Relaxed structures from a DFT study of C on Dy's site in Dy2O3 (Ia-3)

They can include metastable forms and reference structures, such as a clean host or a free molecule. Learned potentials proposed many of the starting structures, and made any amorphous part.

A periodic cell (CDy31O48, net moment 1 μB), relaxed in DD-RSH-CAM:
80
Lattice="0 0 -10.5989 0 10.5989 0 10.5989 0 0" pbc="T T T"
Dy 5.324 5.289 -10.587
Dy 7.972 7.623 -10.592
O 6.838 3.941 -9.564
O 9.246 9.248 -9.567
O 1.53 6.781 -9.531
O 4.402 9.019 -9.367
O 9.526 1.524 -9.258
O 1.02 3.927 -9.275
O 6.392 6.779 -9.229
O 6.676 1.04 -9.116
O 3.925 4.15 -9.112
O 9.268 6.36 -9.106
O 1.81 1.265 -9.004
O 1.443 9.746 -8.684
C 1.619 0.316 -8.209
Dy 5.364 2.648 -8.247
Dy 10.594 7.888 -8.237
Dy 2.337 5.296 -7.973
Dy 7.633 5.324 -7.963
Dy 8.337 10.596 -7.971
Dy 0.023 2.708 -7.711
Dy 5.27 8.019 -7.61
O 1.442 0.587 -6.983
O 9.29 4.254 -6.845
O 3.95 6.292 -6.83
O 6.747 9.558 -6.83
O 6.43 3.815 -6.708
O 1.068 6.744 -6.667
O 9.567 9.08 -6.669
O 4.397 1.645 -6.606
O 9.238 1.369 -6.388
O 1.532 3.826 -6.413
O 6.816 6.669 -6.348
O 4.011 9.059 -6.098
Dy 5.314 0.004 -5.386
Dy 2.783 2.303 -5.334
Dy 7.997 2.972 -5.327
Dy 0.052 5.269 -5.296
Dy 5.332 5.286 -5.332
Dy 2.71 7.59 -5.297
Dy 7.95 8.266 -5.306
Dy 10.588 10.513 -5.239
O 6.88 1.371 -4.268
O 3.824 3.901 -4.271
O 9.161 6.659 -4.268
O 1.511 9.187 -4.222
O 1.084 1.481 -4.056
O 9.572 3.797 -3.961
O 4.304 6.734 -3.916
O 6.417 9.105 -3.924
O 3.981 1.048 -3.815
O 6.705 4.241 -3.83
O 1.394 6.302 -3.77
O 9.277 9.524 -3.793
Dy 5.346 2.627 -2.983
Dy 0.05 7.93 -2.961
Dy 3.047 5.276 -2.652
Dy 8.305 5.302 -2.673
Dy 2.386 10.589 -2.692
Dy 7.646 10.597 -2.674
Dy 0.049 2.667 -2.382
Dy 5.352 7.939 -2.35
O 9.305 1.057 -1.52
O 1.417 4.241 -1.491
O 6.697 6.334 -1.49
O 3.988 9.534 -1.55
O 6.434 1.483 -1.406
O 4.276 3.806 -1.378
O 9.548 6.816 -1.383
O 1.099 9.128 -1.282
O 1.539 1.401 -1.198
O 9.158 3.94 -1.085
O 6.851 9.233 -1.056
O 3.824 6.673 -1.042
Dy 0.061 0.125 -0.057
Dy 7.959 2.341 -0.033
Dy 2.624 2.955 -0.013
Dy 0.038 5.353 -0.048
Dy 2.79 8.29 -0.008
Dy 5.372 10.543 -0.013

A periodic cell (CDy31O48, charge -1), relaxed in DD-RSH-CAM:
80
Lattice="0 0 -10.5989 0 10.5989 0 10.5989 0 0" pbc="T T T"
Dy 0.039 0.145 -10.584
Dy 5.304 5.319 -10.572
Dy 7.957 7.627 -10.58
Dy 2.749 8.286 -10.585
Dy 5.285 10.568 -10.541
O 3.987 1.51 -9.811
O 6.784 3.929 -9.571
O 1.494 6.756 -9.523
O 9.221 9.245 -9.541
O 4.414 8.887 -9.38
O 9.443 1.566 -9.252
O 1.033 3.853 -9.259
O 6.41 6.77 -9.206
O 6.699 1.019 -9.097
O 3.909 4.283 -9.105
O 9.255 6.34 -9.09
O 1.442 9.734 -8.679
C 1.369 0.378 -8.344
Dy 5.252 2.582 -8.318
Dy 10.574 7.888 -8.23
Dy 2.308 5.294 -7.956
Dy 7.604 5.282 -7.956
Dy 8.305 10.597 -7.96
Dy 0.007 2.653 -7.703
Dy 5.257 7.996 -7.586
O 1.389 0.664 -7.087
O 9.274 4.229 -6.834
O 3.915 6.295 -6.8
O 6.725 9.552 -6.809
O 6.406 3.808 -6.698
O 9.543 9.063 -6.655
O 1.041 6.748 -6.648
O 4.41 1.676 -6.531
O 9.207 1.35 -6.366
O 1.507 3.822 -6.395
O 6.805 6.652 -6.335
O 4.003 9.054 -6.074
Dy 5.297 0.006 -5.362
Dy 2.761 2.3 -5.323
Dy 7.961 2.961 -5.331
Dy 0.022 5.258 -5.288
Dy 5.312 5.266 -5.334
Dy 2.692 7.588 -5.282
Dy 7.926 8.26 -5.292
Dy 10.585 10.504 -5.258
O 3.794 3.899 -4.262
O 6.857 1.368 -4.245
O 9.136 6.656 -4.246
O 1.495 9.189 -4.205
O 1.058 1.472 -4.039
O 9.542 3.79 -3.949
O 4.288 6.736 -3.907
O 6.4 9.101 -3.906
O 3.946 1.043 -3.78
O 6.684 4.236 -3.82
O 1.369 6.316 -3.776
O 9.263 9.524 -3.793
Dy 5.327 2.624 -2.981
Dy 0.027 7.93 -2.942
Dy 8.279 5.296 -2.658
Dy 2.34 10.589 -2.659
Dy 3.017 5.285 -2.649
Dy 7.626 10.591 -2.643
Dy 0.016 2.658 -2.36
Dy 5.324 7.957 -2.325
O 9.273 1.055 -1.495
O 1.365 4.262 -1.528
O 6.683 6.349 -1.487
O 3.937 9.536 -1.534
O 6.378 1.466 -1.402
O 4.281 3.833 -1.392
O 9.539 6.799 -1.365
O 1.052 9.141 -1.266
O 1.511 1.404 -1.138
O 9.121 3.933 -1.073
O 6.847 9.212 -1.058
O 3.786 6.68 -1.047
Dy 7.899 2.334 -0.029
Dy 2.675 2.975 -0.005
Dy 0.015 5.317 -0.03

A periodic cell (CDy31O48, charge -2, net moment 1 μB), relaxed in DD-RSH-CAM:
80
Lattice="0 0 -10.5989 0 10.5989 0 10.5989 0 0" pbc="T T T"
Dy 5.28 5.345 -10.567
Dy 7.958 7.628 -10.586
Dy 0.049 0.18 -10.475
Dy 2.72 8.327 -10.538
Dy 5.292 10.566 -10.545
O 4.009 1.529 -9.838
O 6.759 3.947 -9.582
O 9.185 9.249 -9.553
O 1.493 6.74 -9.533
O 4.456 8.87 -9.391
O 9.353 1.681 -9.294
O 1.037 3.844 -9.263
O 6.421 6.764 -9.206
O 6.689 1.015 -9.103
O 3.902 4.288 -9.105
O 9.261 6.352 -9.1
O 1.479 9.673 -8.707
C 1.117 0.325 -8.275
Dy 5.258 2.582 -8.33
Dy 10.594 7.934 -8.241
Dy 8.334 0.021 -7.972
Dy 2.291 5.286 -7.959
Dy 7.625 5.272 -7.963
Dy 0.047 2.546 -7.731
Dy 5.272 7.994 -7.586
O 1.448 0.681 -6.976
O 9.283 4.213 -6.837
O 3.912 6.292 -6.809
O 6.742 9.556 -6.818
O 6.411 3.815 -6.708
O 1.038 6.751 -6.657
O 9.535 9.041 -6.644
O 4.455 1.687 -6.527
O 9.191 1.345 -6.35
O 1.514 3.816 -6.402
O 6.806 6.644 -6.337
O 4.031 9.037 -6.064
Dy 5.313 0.006 -5.367
Dy 2.735 2.241 -5.369
Dy 7.969 2.963 -5.346
Dy 0.024 5.24 -5.311
Dy 5.299 5.25 -5.347
Dy 2.689 7.588 -5.292
Dy 7.933 8.257 -5.291
Dy 0.008 10.505 -5.291
O 3.773 3.883 -4.282
O 9.141 6.651 -4.255
O 6.862 1.368 -4.245
O 1.503 9.184 -4.2
O 1.042 1.464 -4.017
O 9.538 3.791 -3.95
O 4.285 6.73 -3.914
O 6.397 9.099 -3.907
O 3.929 1.02 -3.794
O 6.674 4.234 -3.827
O 1.369 6.318 -3.785
O 9.264 9.517 -3.795
Dy 5.304 2.614 -3.009
Dy 0.028 7.939 -2.939
Dy 3.011 5.283 -2.658
Dy 8.273 5.305 -2.672
Dy 2.312 10.593 -2.639
Dy 7.639 10.587 -2.642
Dy 0.005 2.648 -2.351
Dy 5.304 7.965 -2.322
O 9.261 1.067 -1.486
O 1.359 4.267 -1.53
O 6.667 6.352 -1.495
O 3.919 9.543 -1.523
O 6.347 1.449 -1.431
O 4.287 3.844 -1.404
O 9.536 6.796 -1.371
O 1.037 9.156 -1.257
O 1.501 1.416 -1.118
O 9.105 3.951 -1.091
O 6.839 9.207 -1.071
O 3.758 6.698 -1.048
Dy 7.861 2.363 -0.069
Dy 2.676 2.983 -0.012
Dy 0.007 5.311 -0.02

A periodic cell (CDy31O48, charge -3), relaxed in DD-RSH-CAM:
80
Lattice="0 0 -10.5989 0 10.5989 0 10.5989 0 0" pbc="T T T"
Dy 0.015 5.327 -10.586
Dy 5.293 5.382 -10.554
Dy 7.992 7.645 -10.567
Dy 2.688 8.377 -10.513
Dy 5.294 10.582 -10.541
Dy 0.081 0.198 -10.411
O 4.003 1.549 -9.819
O 6.773 3.97 -9.577
O 9.194 9.273 -9.57
O 1.509 6.738 -9.525
O 4.484 8.862 -9.405
O 9.359 1.716 -9.292
O 1.069 3.809 -9.257
O 6.443 6.784 -9.194
O 6.702 1.022 -9.094
O 3.919 4.312 -9.098
O 9.292 6.391 -9.076
O 1.527 9.745 -8.902
Dy 5.277 2.597 -8.319
Dy 0.073 8.084 -8.195
Dy 8.357 0.001 -7.952
Dy 2.287 5.3 -7.951
Dy 7.656 5.299 -7.952
C 0.789 10.596 -7.951
Dy 0.071 2.515 -7.706
Dy 5.274 8.003 -7.583
O 1.526 0.856 -7.003
O 9.292 4.208 -6.826
O 3.919 6.287 -6.806
O 6.703 9.577 -6.81
O 6.441 3.816 -6.707
O 1.067 6.79 -6.646
O 9.357 8.884 -6.612
O 4.484 1.739 -6.497
O 1.51 3.862 -6.377
O 9.194 1.325 -6.332
O 6.774 6.629 -6.328
O 4.002 9.053 -6.083
Dy 0.082 10.399 -5.493
Dy 5.295 0.018 -5.363
Dy 2.686 2.221 -5.39
Dy 7.991 2.953 -5.338
Dy 5.293 5.219 -5.348
Dy 0.017 5.27 -5.316
Dy 2.713 7.574 -5.274
Dy 7.87 8.23 -5.238
O 3.757 3.882 -4.268
O 6.853 1.377 -4.24
O 9.119 6.64 -4.229
O 1.517 9.164 -4.218
O 1.018 1.432 -4.021
O 9.548 3.804 -3.942
O 4.317 6.729 -3.902
O 6.344 9.142 -3.875
O 3.905 1.026 -3.794
O 6.678 4.226 -3.82
O 1.371 6.323 -3.78
O 9.265 9.513 -3.822
Dy 5.293 2.608 -3.017
Dy 0.015 7.961 -2.948
Dy 2.273 0.002 -2.651
Dy 7.666 -0.001 -2.652
Dy 3.015 5.298 -2.653
Dy 8.275 5.3 -2.653
Dy 0.017 2.639 -2.356
Dy 5.295 7.99 -2.287
O 9.265 1.086 -1.484
O 1.37 4.278 -1.524
O 6.678 6.372 -1.483
O 3.905 9.572 -1.51
O 6.345 1.459 -1.429
O 4.318 3.872 -1.402
O 9.549 6.793 -1.362
O 1.019 9.165 -1.283
O 1.516 1.435 -1.084
O 9.119 3.958 -1.078
O 6.852 9.223 -1.062
O 3.755 6.717 -1.039
Dy 7.872 2.369 -0.065
Dy 2.714 3.026 -0.032

A periodic cell (CDy31O48, charge -2, atomic moments summing to 0.6 μB), relaxed in r2SCAN:
80
Lattice="0 0 -10.5989 0 10.5989 0 10.5989 0 0" pbc="T T T"
Dy 5.303 5.343 -10.552
Dy 0.023 5.357 -10.585
Dy 7.972 7.63 -10.558
Dy 2.738 8.346 -10.539
Dy 5.311 10.594 -10.532
O 4.035 1.566 -9.829
O 6.805 3.95 -9.568
O 1.512 6.785 -9.497
O 9.182 9.251 -9.544
O 4.442 8.925 -9.364
O 9.546 1.554 -9.259
O 1.038 3.853 -9.239
O 6.41 6.782 -9.195
O 6.741 1.036 -9.083
O 3.912 4.307 -9.091
O 9.28 6.379 -9.062
O 1.436 9.918 -8.93
Dy 5.278 2.603 -8.314
Dy 0.04 8.049 -8.159
Dy 2.291 5.318 -7.94
Dy 7.617 5.323 -7.939
Dy 8.335 10.581 -7.924
Dy 10.583 2.677 -7.66
Dy 5.255 8.02 -7.565
C 1.103 10.275 -7.618
O 1.472 0.939 -7.19
O 9.261 4.259 -6.793
O 3.902 6.308 -6.789
O 6.684 9.588 -6.798
O 6.416 3.841 -6.686
O 1.031 6.751 -6.634
O 9.346 8.91 -6.602
O 4.446 1.715 -6.517
O 1.493 3.857 -6.367
O 9.181 1.35 -6.344
O 6.761 6.656 -6.317
O 4.013 9.068 -6.063
Dy 5.294 0.033 -5.356
Dy 0.039 10.411 -5.422
Dy 2.728 2.285 -5.349
Dy 7.958 2.976 -5.314
Dy 0.012 5.287 -5.274
Dy 5.287 5.266 -5.328
Dy 2.676 7.612 -5.289
Dy 7.858 8.236 -5.226
O 3.768 3.908 -4.256
O 6.845 1.395 -4.231
O 9.108 6.646 -4.211
O 1.501 9.183 -4.186
O 1.041 1.442 -4.041
O 9.542 3.799 -3.928
O 4.287 6.758 -3.891
O 6.343 9.15 -3.865
O 3.923 1.058 -3.773
O 6.673 4.255 -3.804
O 1.362 6.33 -3.767
O 9.259 9.53 -3.808
Dy 5.314 2.636 -2.983
Dy 0.008 7.951 -2.952
Dy 2.311 0.009 -2.663
Dy 7.633 0.01 -2.656
Dy 3.013 5.313 -2.639
Dy 8.283 5.293 -2.626
Dy 0.033 2.659 -2.357
Dy 5.31 7.983 -2.287
O 9.265 1.078 -1.509
O 1.369 4.284 -1.514
O 6.678 6.357 -1.474
O 3.929 9.576 -1.508
O 6.396 1.503 -1.394
O 4.291 3.868 -1.39
O 9.545 6.808 -1.35
O 1.042 9.134 -1.286
O 1.502 1.414 -1.094
O 6.862 9.227 -1.051
O 9.143 3.944 -1.042
O 3.779 6.713 -1.015
Dy -0.001 0.086 -0.02
Dy 7.937 2.336 -0.005
Dy 2.694 3.018 -0.013
